Relaxed structures: Li2O

Films of Li2O with (311) faces were cut to different thicknesses. Each has the bulk's composition, and bare surfaces. The in-plane lattice was held at the bulk's, and all atoms relaxed.

Li2O (Fm-3m), relaxed in r2SCAN+D3(BJ)-ATM:
{"group": "Fm-3m", "cell": {"a": 4.545}, "sites": [["Li", "8c", 0.25, 0.25, 0.25], ["O", "4a", 0, 0, 0]]}

The (311) surface of Li2O (Fm-3m), 5.5 Å film, relaxed in HSE06:
12
Lattice="5.5933 0 0 -0.9322 3.0918 0 0 0 17.833" pbc="T T F"
Li 0.477 1.83 6.614
Li 3.684 2.797 7.124
O 1.996 2.288 7.166
Li 2.9 0.874 7.719
O 4.824 1.455 7.87
Li 1.007 1.99 8.747
Li 4.586 3.069 9.086
O 1.701 0.513 9.963
Li 3.626 1.093 10.114
Li 1.909 2.262 10.709
O 3.597 2.771 10.667
Li 0.455 0.137 11.219

The (311) surface of Li2O (Fm-3m), 5.5 Å film, relaxed in PBEsol:
12
Lattice="5.6092 0 0 -0.9349 3.1006 0 0 0 17.833" pbc="T T F"
Li 0.449 1.827 6.616
Li 3.662 2.795 7.118
O 1.974 2.286 7.175
Li 2.862 0.863 7.763
O 4.81 1.45 7.891
Li 1.002 1.993 8.764
Li 4.607 3.08 9.069
O 1.734 0.523 9.942
Li 3.682 1.11 10.07
Li 1.948 2.278 10.715
O 3.635 2.787 10.658
Li 0.486 0.147 11.217

The (311) surface of Li2O (Fm-3m), 5.5 Å film, relaxed in r2SCAN:
12
Lattice="5.6006 0 0 -0.9334 3.0958 0 0 0 17.833" pbc="T T F"
Li 0.439 1.821 6.615
Li 3.649 2.789 7.136
O 1.963 2.281 7.174
Li 2.852 0.86 7.767
O 4.799 1.447 7.904
Li 0.994 1.988 8.758
Li 4.607 3.078 9.075
O 1.735 0.523 9.929
Li 3.682 1.11 10.066
Li 1.951 2.277 10.697
O 3.637 2.785 10.659
Li 0.495 0.149 11.218

The (311) surface of Li2O (Fm-3m), 5.5 Å film, relaxed in r2SCAN+D3(BJ)-ATM:
12
Lattice="5.5667 0 0 -0.9278 3.0771 0 0 0 17.833" pbc="T T F"
Li 0.401 1.799 6.621
O 1.925 2.259 7.168
Li 3.604 2.765 7.164
Li 2.797 0.843 7.798
O 4.749 1.432 7.938
Li 0.976 1.973 8.754
Li 4.591 3.063 9.079
O 1.745 0.526 9.895
Li 3.697 1.115 10.035
Li 1.963 2.27 10.669
O 3.641 2.776 10.665
Li 0.526 0.159 11.212

The (311) surface of Li2O (Fm-3m), 9.7 Å film, relaxed in HSE06:
21
Lattice="5.5933 0 0 -0.9322 3.0918 0 0 0 21.9755" pbc="T T F"
Li 0.273 1.769 6.65
O 1.859 2.247 7.034
Li 3.53 2.751 7.357
Li 2.633 0.794 7.691
O 4.711 1.42 8.108
Li 1.02 1.994 8.688
Li 0.048 0.014 9.229
O 1.86 0.561 9.654
Li 3.703 1.116 9.908
Li 1.882 2.254 10.685
O 3.729 2.811 10.988
Li 0.915 0.276 11.291
Li 4.687 1.413 12.067
O 0.937 1.969 12.321
Li 2.749 2.515 12.746
Li 1.777 0.536 13.288
O 3.679 1.109 13.867
Li 0.164 1.736 14.284
Li 3.928 2.871 14.619
O 0.938 0.283 14.942
Li 2.523 0.761 15.326

The (311) surface of Li2O (Fm-3m), 9.7 Å film, relaxed in PBEsol:
21
Lattice="5.6092 0 0 -0.9349 3.1006 0 0 0 21.9755" pbc="T T F"
Li 0.278 1.775 6.63
O 1.868 2.254 7.03
Li 3.547 2.761 7.34
Li 2.64 0.796 7.696
O 4.727 1.425 8.102
Li 1.02 1.999 8.684
Li 0.048 0.014 9.223
O 1.866 0.563 9.651
Li 3.715 1.12 9.904
Li 1.889 2.261 10.685
O 3.739 2.819 10.988
Li 0.916 0.276 11.291
Li 4.698 1.417 12.072
O 0.939 1.974 12.325
Li 2.757 2.522 12.752
Li 1.785 0.538 13.292
O 3.687 1.112 13.873
Li 0.164 1.741 14.28
Li 3.932 2.877 14.636
O 0.937 0.282 14.945
Li 2.526 0.762 15.346

The (311) surface of Li2O (Fm-3m), 9.7 Å film, relaxed in r2SCAN:
21
Lattice="5.6006 0 0 -0.9334 3.0958 0 0 0 21.9755" pbc="T T F"
Li 0.276 1.772 6.629
O 1.863 2.25 7.037
Li 3.541 2.756 7.344
Li 2.642 0.797 7.707
O 4.717 1.422 8.11
Li 1.011 1.993 8.683
Li 0.045 0.013 9.229
O 1.862 0.561 9.652
Li 3.709 1.118 9.909
Li 1.883 2.256 10.682
O 3.734 2.814 10.988
Li 0.917 0.277 11.294
Li 4.692 1.415 12.067
O 0.939 1.972 12.323
Li 2.756 2.52 12.747
Li 1.789 0.54 13.293
O 3.683 1.111 13.866
Li 0.158 1.736 14.269
Li 3.927 2.873 14.631
O 0.937 0.283 14.938
Li 2.524 0.761 15.347

The (311) surface of Li2O (Fm-3m), 9.7 Å film, relaxed in r2SCAN+D3(BJ)-ATM:
21
Lattice="5.5667 0 0 -0.9278 3.0771 0 0 0 21.9755" pbc="T T F"
Li 0.266 1.759 6.64
O 1.849 2.236 7.048
Li 3.52 2.74 7.363
Li 2.627 0.792 7.733
O 4.685 1.413 8.13
Li 0.996 1.979 8.691
Li 0.04 0.012 9.244
O 1.85 0.558 9.658
Li 3.687 1.112 9.917
Li 1.87 2.242 10.679
O 3.711 2.797 10.988
Li 0.913 0.275 11.296
Li 4.663 1.406 12.059
O 0.933 1.96 12.317
Li 2.743 2.505 12.732
Li 1.787 0.539 13.285
O 3.665 1.105 13.846
Li 0.156 1.726 14.243
Li 3.902 2.855 14.612
O 0.934 0.282 14.927
Li 2.517 0.759 15.335

The (311) surface of Li2O (Fm-3m), 13.8 Å film, relaxed in HSE06:
30
Lattice="5.5933 0 0 -0.9322 3.0918 0 0 0 26.1181" pbc="T T F"
Li 0.274 1.769 6.661
O 1.859 2.247 7.048
Li 3.535 2.752 7.371
Li 2.635 0.795 7.683
O 4.711 1.421 8.108
Li 1.021 1.994 8.706
Li 0.053 0.016 9.254
O 1.854 0.559 9.688
Li 3.694 1.114 9.873
Li 1.88 2.253 10.71
O 3.736 2.813 10.946
Li 0.926 0.279 11.352
Li 4.655 1.403 11.993
O 0.928 1.966 12.399
Li 2.806 2.533 12.72
Li 1.855 0.559 13.398
O 3.733 1.126 13.719
Li 0.007 1.688 14.125
Li 3.735 2.813 14.766
O 0.925 0.279 15.173
Li 2.781 0.839 15.408
Li 0.967 1.978 16.245
O 2.807 2.533 16.43
Li 4.608 3.076 16.864
Li 3.64 1.098 17.412
O -0.05 1.671 18.01
Li 2.026 2.297 18.435
Li 1.126 0.34 18.747
O 2.802 0.845 19.07
Li 4.387 1.323 19.457

The (311) surface of Li2O (Fm-3m), 13.8 Å film, relaxed in PBEsol:
30
Lattice="5.6092 0 0 -0.9349 3.1006 0 0 0 26.1181" pbc="T T F"
Li 0.277 1.775 6.636
O 1.866 2.254 7.039
Li 3.55 2.762 7.349
Li 2.639 0.796 7.683
O 4.726 1.425 8.097
Li 1.019 1.999 8.697
Li 0.053 0.016 9.243
O 1.86 0.561 9.679
Li 3.706 1.117 9.863
Li 1.887 2.26 10.704
O 3.747 2.821 10.94
Li 0.928 0.28 11.347
Li 4.668 1.407 11.99
O 0.931 1.972 12.397
Li 2.815 2.54 12.72
Li 1.859 0.561 13.398
O 3.743 1.129 13.721
Li 0.006 1.693 14.128
Li 3.746 2.821 14.771
O 0.927 0.28 15.178
Li 2.788 0.841 15.414
Li 0.968 1.983 16.255
O 2.814 2.54 16.439
Li 4.622 3.085 16.875
Li 3.655 1.102 17.421
O -0.052 1.676 18.021
Li 2.035 2.305 18.435
Li 1.124 0.339 18.769
O 2.808 0.847 19.079
Li 4.398 1.326 19.482

The (311) surface of Li2O (Fm-3m), 13.8 Å film, relaxed in r2SCAN:
30
Lattice="5.6006 0 0 -0.9334 3.0958 0 0 0 26.1181" pbc="T T F"
Li 0.275 1.772 6.638
O 1.862 2.25 7.05
Li 3.544 2.757 7.355
Li 2.642 0.797 7.7
O 4.717 1.422 8.107
Li 1.01 1.993 8.699
Li 0.049 0.015 9.249
O 1.855 0.559 9.682
Li 3.7 1.116 9.874
Li 1.88 2.256 10.703
O 3.74 2.816 10.945
Li 0.927 0.279 11.35
Li 4.661 1.405 11.993
O 0.929 1.969 12.398
Li 2.809 2.536 12.718
Li 1.858 0.56 13.4
O 3.738 1.127 13.721
Li 0.006 1.69 14.125
Li 3.74 2.816 14.768
O 0.927 0.28 15.173
Li 2.787 0.84 15.415
Li 0.967 1.98 16.244
O 2.812 2.536 16.436
Li 4.619 3.081 16.869
Li 3.657 1.103 17.419
O -0.05 1.674 18.011
Li 2.025 2.299 18.418
Li 1.123 0.339 18.763
O 2.805 0.846 19.068
Li 4.392 1.324 19.48

The (311) surface of Li2O (Fm-3m), 13.8 Å film, relaxed in r2SCAN+D3(BJ)-ATM:
30
Lattice="5.5667 0 0 -0.9278 3.0771 0 0 0 26.1181" pbc="T T F"
Li 0.267 1.759 6.662
O 1.849 2.236 7.073
Li 3.524 2.741 7.383
Li 2.628 0.792 7.741
O 4.686 1.413 8.138
Li 0.996 1.979 8.719
Li 0.045 0.014 9.272
O 1.845 0.556 9.699
Li 3.679 1.109 9.896
Li 1.868 2.242 10.714
O 3.717 2.799 10.958
Li 0.922 0.278 11.362
Li 4.634 1.397 12.001
O 0.923 1.957 12.401
Li 2.791 2.52 12.718
Li 1.847 0.557 13.4
O 3.716 1.12 13.717
Li 0.005 1.68 14.117
Li 3.717 2.799 14.757
O 0.922 0.278 15.16
Li 2.771 0.836 15.404
Li 0.959 1.968 16.222
O 2.794 2.521 16.419
Li 4.594 3.064 16.846
Li 3.643 1.098 17.399
O -0.048 1.664 17.98
Li 2.011 2.285 18.377
Li 1.115 0.336 18.735
O 2.789 0.841 19.045
Li 4.371 1.318 19.456

The (311) surface of Li2O (Fm-3m), 18.0 Å film, relaxed in HSE06:
39
Lattice="5.5933 0 0 -0.9322 3.0918 0 0 0 30.2606" pbc="T T F"
Li 0.275 1.769 6.666
O 1.861 2.248 7.051
Li 3.537 2.753 7.378
Li 2.636 0.795 7.686
O 4.714 1.421 8.115
Li 1.024 1.995 8.71
Li 0.057 0.017 9.262
O 1.857 0.56 9.69
Li 3.694 1.114 9.874
Li 1.883 2.254 10.714
O 3.737 2.813 10.954
Li 0.934 0.281 11.36
Li 4.653 1.403 11.989
O 0.932 1.968 12.395
Li 2.806 2.533 12.735
Li 1.863 0.562 13.415
O 3.731 1.125 13.747
Li -0.001 1.686 14.091
Li 3.734 2.812 14.79
O 0.932 0.281 15.13
Li 2.791 0.842 15.471
Li 0.934 1.968 16.17
O 2.795 2.529 16.514
Li 0.002 0.001 16.846
Li 3.719 1.121 17.526
O 0 1.686 17.866
Li 1.872 2.251 18.272
Li 0.931 0.281 18.901
O 2.788 0.841 19.306
Li 4.643 1.4 19.546
Li 2.831 2.54 20.386
O 0.007 0.002 20.571
Li 1.807 0.545 20.999
Li -0.092 1.659 21.551
O 1.812 2.233 22.146
Li 3.89 2.859 22.575
Li 2.989 0.901 22.882
O 4.664 1.406 23.21
Li 0.657 1.885 23.594

The (311) surface of Li2O (Fm-3m), 18.0 Å film, relaxed in PBEsol:
39
Lattice="5.6092 0 0 -0.9349 3.1006 0 0 0 30.2606" pbc="T T F"
Li 0.282 1.776 6.637
O 1.872 2.256 7.037
Li 3.556 2.764 7.353
Li 2.644 0.797 7.681
O 4.733 1.427 8.1
Li 1.026 2.001 8.697
Li 0.061 0.018 9.247
O 1.867 0.563 9.677
Li 3.71 1.119 9.86
Li 1.893 2.262 10.705
O 3.752 2.822 10.945
Li 0.939 0.283 11.351
Li 4.669 1.408 11.981
O 0.938 1.974 12.388
Li 2.817 2.541 12.729
Li 1.87 0.564 13.411
O 3.743 1.129 13.743
Li 0 1.691 14.088
Li 3.746 2.821 14.789
O 0.935 0.282 15.13
Li 2.799 0.844 15.471
Li 0.935 1.973 16.172
O 2.801 2.536 16.517
Li 0 0 16.85
Li 3.727 1.124 17.531
O -0.003 1.69 17.873
Li 1.875 2.257 18.28
Li 0.93 0.28 18.91
O 2.792 0.842 19.316
Li 4.651 1.402 19.556
Li 2.834 2.546 20.401
O 0.002 0.001 20.584
Li 1.809 0.545 21.014
Li -0.091 1.664 21.564
O 1.811 2.237 22.16
Li 3.9 2.867 22.579
Li 2.988 0.901 22.908
O 4.672 1.409 23.223
Li 0.653 1.888 23.624

The (311) surface of Li2O (Fm-3m), 18.0 Å film, relaxed in r2SCAN:
39
Lattice="5.6006 0 0 -0.9334 3.0958 0 0 0 30.2606" pbc="T T F"
Li 0.277 1.772 6.64
O 1.864 2.251 7.05
Li 3.545 2.758 7.359
Li 2.642 0.797 7.7
O 4.719 1.423 8.111
Li 1.013 1.994 8.7
Li 0.052 0.016 9.253
O 1.859 0.56 9.681
Li 3.701 1.116 9.873
Li 1.883 2.256 10.705
O 3.741 2.817 10.951
Li 0.934 0.282 11.354
Li 4.66 1.405 11.988
O 0.933 1.97 12.39
Li 2.809 2.535 12.73
Li 1.865 0.562 13.413
O 3.735 1.126 13.745
Li -0.002 1.688 14.09
Li 3.739 2.816 14.789
O 0.933 0.281 15.13
Li 2.795 0.843 15.472
Li 0.935 1.971 16.17
O 2.799 2.532 16.516
Li 0.002 0.001 16.848
Li 3.725 1.123 17.531
O 0 1.689 17.87
Li 1.874 2.254 18.273
Li 0.933 0.281 18.906
O 2.793 0.842 19.31
Li 4.651 1.402 19.555
Li 2.833 2.543 20.388
O 0.008 0.003 20.579
Li 1.815 0.547 21.007
Li -0.08 1.665 21.561
O 1.815 2.236 22.15
Li 3.892 2.862 22.561
Li 2.989 0.901 22.902
O 4.67 1.408 23.211
Li 0.657 1.887 23.62

The (311) surface of Li2O (Fm-3m), 18.0 Å film, relaxed in r2SCAN+D3(BJ)-ATM:
39
Lattice="5.5667 0 0 -0.9278 3.0771 0 0 0 30.2606" pbc="T T F"
Li 0.263 1.758 6.676
O 1.845 2.235 7.086
Li 3.519 2.74 7.4
Li 2.623 0.791 7.754
O 4.682 1.412 8.155
Li 0.993 1.978 8.732
Li 0.043 0.013 9.289
O 1.842 0.556 9.711
Li 3.675 1.108 9.908
Li 1.865 2.241 10.728
O 3.713 2.798 10.977
Li 0.924 0.278 11.378
Li 4.628 1.396 12.009
O 0.924 1.957 12.406
Li 2.788 2.519 12.741
Li 1.852 0.558 13.423
O 3.711 1.119 13.753
Li -0.003 1.678 14.097
Li 3.715 2.798 14.79
O 0.928 0.28 15.13
Li 2.78 0.838 15.471
Li 0.931 1.959 16.163
O 2.783 2.518 16.508
Li 0.003 0.001 16.838
Li 3.706 1.117 17.519
O 0.004 1.68 17.854
Li 1.866 2.241 18.252
Li 0.932 0.281 18.883
O 2.781 0.838 19.284
Li 4.629 1.396 19.533
Li 2.819 2.529 20.353
O 0.013 0.004 20.55
Li 1.813 0.547 20.972
Li -0.066 1.659 21.528
O 1.812 2.225 22.106
Li 3.872 2.846 22.507
Li 2.975 0.897 22.861
O 4.649 1.402 23.175
Li 0.665 1.879 23.585
